Relaxed structures: KNaS

In KNaS, one S atom in 8 was replaced by Se, Br or I. All runs used one cell of 24 atoms, in which the atoms and the lattice relaxed.

KNaS (Pnma), relaxed in r2SCAN (our DFT code):
{"group": "Pnma", "cell": {"a": 7.784, "b": 4.631, "c": 8.298}, "sites": [["K", "4c", 0.0121, 0.75, 0.8156], ["Na", "4c", 0.146, 0.75, 0.4243], ["S", "4c", 0.218, 0.25, 0.6047]]}

KNaS (Pnma), relaxed in SOGGA (VASP):
{"group": "Pnma", "cell": {"a": 7.706, "b": 4.581, "c": 8.299}, "sites": [["K", "4c", 0.0146, 0.25, 0.8171], ["Na", "4c", 0.1459, 0.25, 0.4257], ["S", "4c", 0.2198, 0.75, 0.6072]]}

KNaS (Pnma), relaxed in r2SCAN+rVV10 (our DFT code):
{"group": "Pnma", "cell": {"a": 7.733, "b": 4.614, "c": 8.231}, "sites": [["K", "4c", 0.0108, 0.25, 0.8146], ["Na", "4c", 0.1468, 0.25, 0.4237], ["S", "4c", 0.2181, 0.75, 0.6039]]}

KNaS (Pnma), relaxed in HSEsol (our DFT code):
{"group": "Pnma", "cell": {"a": 7.709, "b": 4.58, "c": 8.279}, "sites": [["K", "4c", 0.014, 0.25, 0.8167], ["Na", "4c", 0.1457, 0.25, 0.4253], ["S", "4c", 0.2192, 0.75, 0.6064]]}

KNaS (Pnma), relaxed in HSE06 (our DFT code):
{"group": "Pnma", "cell": {"a": 7.801, "b": 4.626, "c": 8.362}, "sites": [["K", "4c", 0.0144, 0.25, 0.8171], ["Na", "4c", 0.1451, 0.25, 0.4256], ["S", "4c", 0.2185, 0.75, 0.6063]]}

Se substituting for S in KNaS (Pnma), 1 in 8, relaxed in r2SCAN (our DFT code):
24
Lattice="-7.8213 -4.6548 -0.0178 7.8213 -4.6548 0.0178 0.0194 -4.6548 8.3401" pbc="T T T"
Na -2.805 -3.491 0.571
Na 5.062 -3.491 0.641
S 2.192 -8.146 0.862
S 2.224 -3.491 0.871
K -0.088 -5.846 1.515
K -0.088 -1.137 1.515
K -4.018 -5.835 2.613
K 3.803 -5.802 2.631
S -1.693 -8.146 3.284
Se -1.711 -3.491 3.295
Na 1.164 -8.146 3.546
Na 1.199 -3.491 3.543
Na -1.116 -10.416 4.828
Na -1.116 -5.876 4.828
S 1.722 -10.468 5.058
S 1.722 -5.823 5.058
K -3.802 -8.146 5.689
K 3.985 -8.146 5.776
K 0.099 -12.801 6.774
K 0.127 -8.146 6.843
S -2.192 -10.469 7.464
S -2.192 -5.823 7.464
Na -5.033 -10.464 7.698
Na 2.789 -10.483 7.715

Se substituting for S in KNaS (Pnma), 1 in 8, relaxed in PBEsol (our DFT code):
24
Lattice="-7.7593 -4.6074 -0.0159 7.7593 -4.6074 0.0159 0.0171 -4.6074 8.369" pbc="T T T"
Na -2.786 -3.456 0.56
Na 5.017 -3.456 0.629
S 2.159 -8.063 0.889
S 2.191 -3.456 0.897
K -0.111 -5.787 1.503
K -0.111 -1.124 1.503
K -4.012 -5.776 2.642
K 3.747 -5.743 2.658
S -1.697 -8.063 3.273
Se -1.713 -3.456 3.283
Na 1.15 -8.063 3.571
Na 1.184 -3.456 3.569
Na -1.104 -10.309 4.832
Na -1.104 -5.817 4.832
S 1.722 -10.362 5.098
S 1.722 -5.764 5.098
K -3.749 -8.063 5.692
K 3.978 -8.063 5.774
K 0.121 -12.67 6.813
K 0.149 -8.063 6.884
S -2.161 -10.363 7.466
S -2.161 -5.763 7.466
Na -4.991 -10.358 7.74
Na 2.768 -10.376 7.756

Se substituting for S in KNaS (Pnma), 1 in 8, relaxed in SOGGA (VASP):
24
Lattice="-7.7428 -4.6042 -0.0163 7.7428 -4.6042 0.0163 0.0175 -4.6042 8.3411" pbc="T T T"
Na -2.777 -3.453 0.56
Na 5.01 -3.453 0.628
S 2.155 -8.057 0.883
S 2.188 -3.453 0.89
K -0.105 -5.783 1.503
K -0.105 -1.124 1.503
K -3.997 -5.772 2.627
K 3.746 -5.738 2.643
S -1.692 -8.057 3.264
Se -1.707 -3.453 3.276
Na 1.151 -8.057 3.558
Na 1.187 -3.453 3.555
Na -1.105 -10.301 4.818
Na -1.105 -5.813 4.818
S 1.717 -10.355 5.078
S 1.717 -5.76 5.078
K -3.747 -8.057 5.677
K 3.963 -8.057 5.761
K 0.115 -12.662 6.785
K 0.143 -8.057 6.857
S -2.158 -10.356 7.445
S -2.158 -5.759 7.445
Na 2.759 -10.369 7.727
Na -4.984 -10.349 7.711

Se substituting for S in KNaS (Pnma), 1 in 8, relaxed in r2SCAN+rVV10 (our DFT code):
24
Lattice="-7.7682 -4.637 -0.018 7.7682 -4.637 0.018 0.0196 -4.637 8.2728" pbc="T T T"
Na -2.781 -3.478 0.572
Na 5.035 -3.478 0.641
S 2.176 -8.115 0.849
S 2.208 -3.478 0.857
K -0.077 -5.822 1.511
K -0.077 -1.134 1.511
K -3.981 -5.813 2.583
K 3.787 -5.779 2.601
S -1.683 -8.115 3.264
Se -1.7 -3.478 3.276
Na 1.163 -8.115 3.512
Na 1.198 -3.478 3.51
Na -1.114 -10.376 4.794
Na -1.114 -5.853 4.794
S 1.711 -10.428 5.01
S 1.711 -5.801 5.01
K -3.786 -8.115 5.651
K 3.949 -8.115 5.738
K 0.089 -12.752 6.712
K 0.116 -8.115 6.78
S -2.176 -10.429 7.411
S -2.176 -5.8 7.411
Na -5.004 -10.424 7.63
Na 2.764 -10.442 7.648

Se substituting for S in KNaS (Pnma), 1 in 8, relaxed in HSEsol (our DFT code):
24
Lattice="-7.7455 -4.6033 -0.0165 7.7455 -4.6033 0.0165 0.0179 -4.6033 8.3204" pbc="T T T"
Na -2.78 -3.452 0.561
Na 5.01 -3.452 0.631
S 2.161 -8.056 0.874
S 2.193 -3.452 0.882
K -0.101 -5.782 1.502
K -0.101 -1.123 1.502
K -3.995 -5.77 2.617
K 3.751 -5.738 2.634
S -1.687 -8.056 3.263
Se -1.703 -3.452 3.273
Na 1.151 -8.056 3.546
Na 1.185 -3.452 3.543
Na -1.104 -10.3 4.81
Na -1.104 -5.812 4.81
S 1.713 -10.353 5.06
S 1.713 -5.759 5.06
K -3.752 -8.056 5.666
K 3.961 -8.056 5.751
K 0.111 -12.659 6.766
K 0.139 -8.056 6.837
S -2.163 -10.353 7.432
S -2.163 -5.758 7.432
Na 2.762 -10.367 7.705
Na -4.983 -10.348 7.689

Se substituting for S in KNaS (Pnma), 1 in 8, relaxed in HSE06 (our DFT code):
24
Lattice="-7.8392 -4.65 -0.0169 7.8392 -4.65 0.0169 0.0183 -4.65 8.4043" pbc="T T T"
Na -2.818 -3.488 0.563
Na 5.065 -3.488 0.635
S 2.192 -8.138 0.882
S 2.226 -3.488 0.891
K -0.107 -5.842 1.514
K -0.107 -1.133 1.514
K -4.045 -5.827 2.648
K 3.794 -5.798 2.665
S -1.702 -8.138 3.298
Se -1.719 -3.488 3.306
Na 1.158 -8.138 3.584
Na 1.194 -3.488 3.58
Na -1.112 -10.404 4.857
Na -1.112 -5.871 4.857
S 1.729 -10.458 5.11
S 1.729 -5.817 5.11
K -3.794 -8.138 5.719
K 4.011 -8.138 5.804
K 0.116 -12.788 6.836
K 0.146 -8.138 6.909
S -2.194 -10.458 7.507
S -2.194 -5.817 7.507
Na -5.038 -10.453 7.769
Na 2.801 -10.472 7.786

Br substituting for S in KNaS (Pnma), 1 in 8, relaxed in r2SCAN (our DFT code):
24
Lattice="-7.9395 -4.6743 -0.0393 7.9395 -4.6743 0.0393 0.0431 -4.6743 8.5626" pbc="T T T"
Na -2.903 -3.506 0.417
Na 5.116 -3.506 0.639
S 2.264 -8.18 0.939
S 2.234 -3.506 0.942
K -0.079 -5.949 1.492
K -0.079 -1.062 1.492
K -4.151 -5.903 2.665
K 3.789 -5.782 2.704
S -1.716 -8.18 3.32
Br -1.728 -3.506 3.329
Na 1.193 -8.18 3.681
Na 1.305 -3.506 3.678
Na -1.083 -10.345 5.015
Na -1.083 -6.016 5.015
S 1.741 -10.523 5.222
S 1.741 -5.837 5.222
K -3.838 -8.18 5.778
K 4.032 -8.18 5.969
K 0.174 -12.854 7.013
K 0.206 -8.18 7.11
S -2.206 -10.524 7.625
S -2.206 -5.837 7.625
Na -5.073 -10.501 7.909
Na 2.867 -10.534 7.948

Br substituting for S in KNaS (Pnma), 1 in 8, relaxed in PBEsol (our DFT code):
24
Lattice="-7.8727 -4.6282 -0.0336 7.8727 -4.6282 0.0336 0.0364 -4.6282 8.5851" pbc="T T T"
Na -2.878 -3.471 0.412
Na 5.067 -3.471 0.624
S 2.228 -8.099 0.962
S 2.192 -3.471 0.968
K -0.099 -5.895 1.482
K -0.099 -1.048 1.482
K -4.144 -5.849 2.693
K 3.729 -5.721 2.726
S -1.723 -8.099 3.311
Br -1.743 -3.471 3.32
Na 1.178 -8.099 3.701
Na 1.28 -3.471 3.703
Na -1.07 -10.242 5.016
Na -1.07 -5.957 5.016
S 1.746 -10.417 5.254
S 1.746 -5.782 5.254
K -3.79 -8.099 5.783
K 4.018 -8.099 5.961
K 0.19 -12.728 7.038
K 0.219 -8.099 7.141
S -2.173 -10.422 7.624
S -2.173 -5.777 7.624
Na -5.032 -10.399 7.947
Na 2.841 -10.428 7.98

Br substituting for S in KNaS (Pnma), 1 in 8, relaxed in SOGGA (VASP):
24
Lattice="-7.8565 -4.6256 -0.0343 7.8565 -4.6256 0.0343 0.0372 -4.6256 8.5529" pbc="T T T"
Na -2.868 -3.469 0.418
Na 5.059 -3.469 0.626
S 2.226 -8.095 0.958
S 2.188 -3.469 0.96
K -0.092 -5.89 1.48
K -0.092 -1.048 1.48
K -4.127 -5.846 2.675
K 3.729 -5.718 2.709
S -1.717 -8.095 3.299
Br -1.734 -3.469 3.31
Na 1.179 -8.095 3.685
Na 1.281 -3.469 3.685
Na -1.071 -10.239 4.996
Na -1.071 -5.95 4.996
S 1.741 -10.412 5.233
S 1.741 -5.778 5.233
K -3.785 -8.095 5.766
K 4.004 -8.095 5.946
K 0.183 -12.72 7.011
K 0.211 -8.095 7.108
S -2.171 -10.416 7.6
S -2.171 -5.773 7.6
Na -5.026 -10.391 7.912
Na 2.831 -10.424 7.946

Br substituting for S in KNaS (Pnma), 1 in 8, relaxed in r2SCAN+rVV10 (our DFT code):
24
Lattice="-7.8878 -4.6521 -0.0384 7.8878 -4.6521 0.0384 0.0421 -4.6521 8.4923" pbc="T T T"
Na -2.876 -3.489 0.427
Na 5.088 -3.489 0.64
S 2.248 -8.141 0.93
S 2.218 -3.489 0.928
K -0.07 -5.916 1.485
K -0.07 -1.062 1.485
K -4.113 -5.875 2.639
K 3.775 -5.756 2.678
S -1.707 -8.141 3.295
Br -1.716 -3.489 3.303
Na 1.188 -8.141 3.645
Na 1.3 -3.489 3.642
Na -1.084 -10.303 4.972
Na -1.084 -5.979 4.972
S 1.73 -10.473 5.176
S 1.73 -5.809 5.176
K -3.821 -8.141 5.74
K 3.998 -8.141 5.925
K 0.163 -12.793 6.957
K 0.191 -8.141 7.04
S -2.191 -10.474 7.569
S -2.191 -5.808 7.569
Na -5.046 -10.451 7.838
Na 2.841 -10.483 7.877

I substituting for S in KNaS (Pnma), 1 in 8, relaxed in r2SCAN (our DFT code):
24
Lattice="-8.0146 -4.7136 -0.0617 8.0146 -4.7136 0.0617 0.0674 -4.7136 8.6202" pbc="T T T"
Na -2.972 -3.535 0.334
Na 5.172 -3.535 0.652
S 2.284 -8.249 0.94
S 2.28 -3.535 0.943
K -0.069 -6.06 1.471
K -0.069 -1.01 1.471
K -4.218 -5.978 2.646
K 3.796 -5.806 2.708
S -1.718 -8.249 3.325
I -1.755 -3.535 3.368
Na 1.24 -8.249 3.721
Na 1.404 -3.535 3.708
Na -1.05 -10.339 5.094
Na -1.05 -6.158 5.094
S 1.776 -10.608 5.27
S 1.776 -5.89 5.27
K -3.861 -8.249 5.778
K 4.02 -8.249 6.108
K 0.187 -12.962 7.016
K 0.248 -8.249 7.23
S -2.214 -10.611 7.672
S -2.214 -5.886 7.672
Na -5.1 -10.568 7.945
Na 2.915 -10.643 8.007

I substituting for S in KNaS (Pnma), 1 in 8, relaxed in PBEsol (our DFT code):
24
Lattice="-7.9432 -4.6683 -0.0559 7.9432 -4.6683 0.0559 0.0605 -4.6683 8.6385" pbc="T T T"
Na -2.944 -3.501 0.329
Na 5.117 -3.501 0.638
S 2.247 -8.169 0.964
S 2.234 -3.501 0.969
K -0.088 -6.005 1.466
K -0.088 -0.998 1.466
K -4.205 -5.924 2.668
K 3.738 -5.746 2.724
S -1.724 -8.169 3.316
I -1.763 -3.501 3.351
Na 1.227 -8.169 3.739
Na 1.375 -3.501 3.733
Na -1.038 -10.241 5.093
Na -1.038 -6.098 5.093
S 1.778 -10.506 5.298
S 1.778 -5.833 5.298
K -3.813 -8.169 5.779
K 4.01 -8.169 6.093
K 0.199 -12.838 7.039
K 0.257 -8.169 7.255
S -2.18 -10.512 7.67
S -2.18 -5.827 7.67
Na -5.059 -10.469 7.978
Na 2.885 -10.538 8.034

I substituting for S in KNaS (Pnma), 1 in 8, relaxed in SOGGA (VASP):
24
Lattice="-7.927 -4.6621 -0.0555 7.927 -4.6621 0.0555 0.06 -4.6621 8.609" pbc="T T T"
Na -2.935 -3.497 0.335
Na 5.11 -3.497 0.638
S 2.245 -8.159 0.96
S 2.228 -3.497 0.963
K -0.082 -5.993 1.463
K -0.082 -1.001 1.463
K -4.189 -5.917 2.657
K 3.738 -5.738 2.712
S -1.721 -8.159 3.303
I -1.754 -3.497 3.343
Na 1.226 -8.159 3.722
Na 1.376 -3.497 3.718
Na -1.04 -10.229 5.074
Na -1.04 -6.088 5.074
S 1.773 -10.491 5.279
S 1.773 -5.826 5.279
K -3.81 -8.159 5.769
K 3.996 -8.159 6.076
K 0.193 -12.821 7.014
K 0.25 -8.159 7.223
S -2.178 -10.499 7.646
S -2.178 -5.818 7.646
Na -5.052 -10.456 7.949
Na 2.875 -10.524 8.005

I substituting for S in KNaS (Pnma), 1 in 8, relaxed in r2SCAN+rVV10 (our DFT code):
24
Lattice="-7.9616 -4.6911 -0.0595 7.9616 -4.6911 0.0595 0.0651 -4.6911 8.5493" pbc="T T T"
Na -2.945 -3.518 0.344
Na 5.144 -3.518 0.652
S 2.27 -8.209 0.93
S 2.26 -3.518 0.928
K -0.059 -6.022 1.463
K -0.059 -1.015 1.463
K -4.178 -5.95 2.621
K 3.783 -5.778 2.68
S -1.711 -8.209 3.297
I -1.742 -3.518 3.347
Na 1.234 -8.209 3.681
Na 1.401 -3.518 3.673
Na -1.051 -10.294 5.051
Na -1.051 -6.125 5.051
S 1.764 -10.557 5.224
S 1.764 -5.862 5.224
K -3.844 -8.209 5.743
K 3.983 -8.209 6.063
K 0.174 -12.9 6.961
K 0.232 -8.209 7.158
S -2.2 -10.562 7.614
S -2.2 -5.857 7.614
Na 2.887 -10.591 7.934
Na -5.075 -10.519 7.875

I substituting for S in KNaS (Pnma), 1 in 8, relaxed in HSE06 (our DFT code):
24
Lattice="-8.0411 -4.7168 -0.0648 8.0411 -4.7168 0.0648 0.0704 -4.7168 8.6868" pbc="T T T"
Na -2.993 -3.538 0.316
Na 5.176 -3.538 0.647
S 2.288 -8.254 0.951
S 2.284 -3.538 0.963
K -0.085 -6.079 1.476
K -0.085 -0.996 1.476
K -4.254 -5.982 2.674
K 3.787 -5.81 2.739
S -1.722 -8.254 3.346
I -1.766 -3.538 3.371
Na 1.402 -3.538 3.748
Na 1.241 -8.254 3.767
Na -1.042 -10.339 5.132
Na -1.042 -6.17 5.132
S 1.788 -10.614 5.323
S 1.788 -5.894 5.323
K -3.859 -8.254 5.806
K 4.056 -8.254 6.138
K 0.21 -12.971 7.071
K 0.271 -8.254 7.303
S -2.213 -10.618 7.721
S -2.213 -5.891 7.721
Na -5.106 -10.576 8.015
Na 2.935 -10.649 8.08
